Relaxed structures: C2H2Cl4

In C2H2Cl4, every C atom was replaced by Si, Ge or Sn. Each began in the structure of C2H2Cl4, and the atoms and the lattice relaxed within its symmetry.

C2H2Cl4 (P21/c), relaxed in r2SCAN+D3(BJ) (our DFT code):
{"group": "P2_1/c", "cell": {"a": 6.364, "b": 6.171, "c": 7.338, "beta": 105.75}, "sites": [["C", "4e", 0.111, 0.5155, 0.9806], ["Cl", "4e", 0.189, 0.7075, 0.5104], ["Cl", "4e", 0.3118, 0.1464, 0.6383], ["H", "4e", 0.1067, 0.031, 0.3367]]}

C2H2Cl4 (P21/c), relaxed in HSE06+D3(BJ) (our DFT code):
{"group": "P2_1/c", "cell": {"a": 6.413, "b": 6.181, "c": 7.41, "beta": 106.08}, "sites": [["C", "4e", 0.1101, 0.5147, 0.9814], ["Cl", "4e", 0.189, 0.711, 0.5098], ["Cl", "4e", 0.3078, 0.1467, 0.6366], ["H", "4e", 0.1041, 0.0324, 0.3386]]}

C2H2Cl4 (P21/c), relaxed in PBEsol+D3 (SIESTA):
{"group": "P2_1/c", "cell": {"a": 6.264, "b": 5.988, "c": 7.086, "beta": 105.53}, "sites": [["C", "4e", 0.1133, 0.5146, 0.9775], ["Cl", "4e", 0.1944, 0.699, 0.5047], ["Cl", "4e", 0.3184, 0.1538, 0.6395], ["H", "4e", 0.1041, 0.0373, 0.3223]]}

Si2H2Cl4 (P21/c), relaxed in r2SCAN+D3(BJ) (our DFT code):
{"group": "P2_1/c", "cell": {"a": 7.031, "b": 6.516, "c": 8.339, "beta": 105.59}, "sites": [["Cl", "4e", 0.2105, 0.6652, 0.4876], ["Cl", "4e", 0.3644, 0.1264, 0.6496], ["H", "4e", 0.1608, 0.0467, 0.3072], ["Si", "4e", 0.1528, 0.526, 0.9725]]}

Si2H2Cl4 (P21/c), relaxed in HSE06+D3(BJ) (our DFT code):
{"group": "P2_1/c", "cell": {"a": 7.057, "b": 6.494, "c": 8.276, "beta": 105.52}, "sites": [["Cl", "4e", 0.2106, 0.6655, 0.4875], ["Cl", "4e", 0.3617, 0.1276, 0.65], ["H", "4e", 0.16, 0.0474, 0.3056], ["Si", "4e", 0.1521, 0.5255, 0.9721]]}

Si2H2Cl4 (P21/c), relaxed in PBEsol+D3 (SIESTA):
{"group": "P2_1/c", "cell": {"a": 6.843, "b": 6.259, "c": 7.982, "beta": 105.56}, "sites": [["Cl", "4e", 0.2118, 0.6472, 0.4799], ["Cl", "4e", 0.378, 0.1319, 0.6548], ["H", "4e", 0.1644, 0.0537, 0.2904], ["Si", "4e", 0.155, 0.5256, 0.9664]]}

Ge2H2Cl4 (P21/c), relaxed in r2SCAN+D3(BJ) (our DFT code):
{"group": "P2_1/c", "cell": {"a": 7.145, "b": 6.629, "c": 8.219, "beta": 105.18}, "sites": [["Cl", "4e", 0.2117, 0.6585, 0.4827], ["Cl", "4e", 0.3725, 0.1277, 0.6541], ["Ge", "4e", 0.1526, 0.5225, 0.964], ["H", "4e", 0.1677, 0.049, 0.2928]]}

Ge2H2Cl4 (P21/c), relaxed in HSE06+D3(BJ) (our DFT code):
{"group": "P2_1/c", "cell": {"a": 7.174, "b": 6.592, "c": 8.188, "beta": 105.16}, "sites": [["Cl", "4e", 0.2122, 0.6579, 0.4829], ["Cl", "4e", 0.3701, 0.1293, 0.6541], ["Ge", "4e", 0.1521, 0.5223, 0.9639], ["H", "4e", 0.1661, 0.0497, 0.2915]]}

Ge2H2Cl4 (P21/c), relaxed in PBEsol+D3 (SIESTA):
{"group": "P2_1/c", "cell": {"a": 7.018, "b": 6.372, "c": 7.789, "beta": 105.33}, "sites": [["Cl", "4e", 0.2144, 0.6421, 0.4758], ["Cl", "4e", 0.3832, 0.1406, 0.6583], ["Ge", "4e", 0.153, 0.5193, 0.9557], ["H", "4e", 0.1683, 0.0545, 0.2706]]}

Sn2H2Cl4 (P21/c), relaxed in r2SCAN+D3(BJ) (our DFT code):
{"group": "P2_1/c", "cell": {"a": 7.565, "b": 6.225, "c": 8.957, "beta": 106.75}, "sites": [["Cl", "4e", 0.2124, 0.606, 0.4527], ["Cl", "4e", 0.4058, 0.1101, 0.6577], ["H", "4e", 0.1841, 0.081, 0.2846], ["Sn", "4e", 0.1623, 0.521, 0.9543]]}

Sn2H2Cl4 (P21/c), relaxed in HSE06+D3(BJ) (our DFT code):
{"group": "P2_1/c", "cell": {"a": 7.533, "b": 6.336, "c": 8.71, "beta": 106.41}, "sites": [["Cl", "4e", 0.2132, 0.6135, 0.4575], ["Cl", "4e", 0.4028, 0.1154, 0.6591], ["H", "4e", 0.1828, 0.074, 0.278], ["Sn", "4e", 0.1624, 0.5217, 0.9537]]}

Sn2H2Cl4 (P21/c), relaxed in PBEsol+D3 (SIESTA) (doubtful: it relaxed to a cell whose proportions differ from the given one's by over 8%):
{"group": "P2_1/c", "cell": {"a": 7.366, "b": 6.294, "c": 8.139, "beta": 106.14}, "sites": [["Cl", "4e", 0.2132, 0.6069, 0.4543], ["Cl", "4e", 0.4123, 0.1318, 0.6656], ["H", "4e", 0.1926, 0.0748, 0.2537], ["Sn", "4e", 0.1638, 0.5167, 0.9441]]}
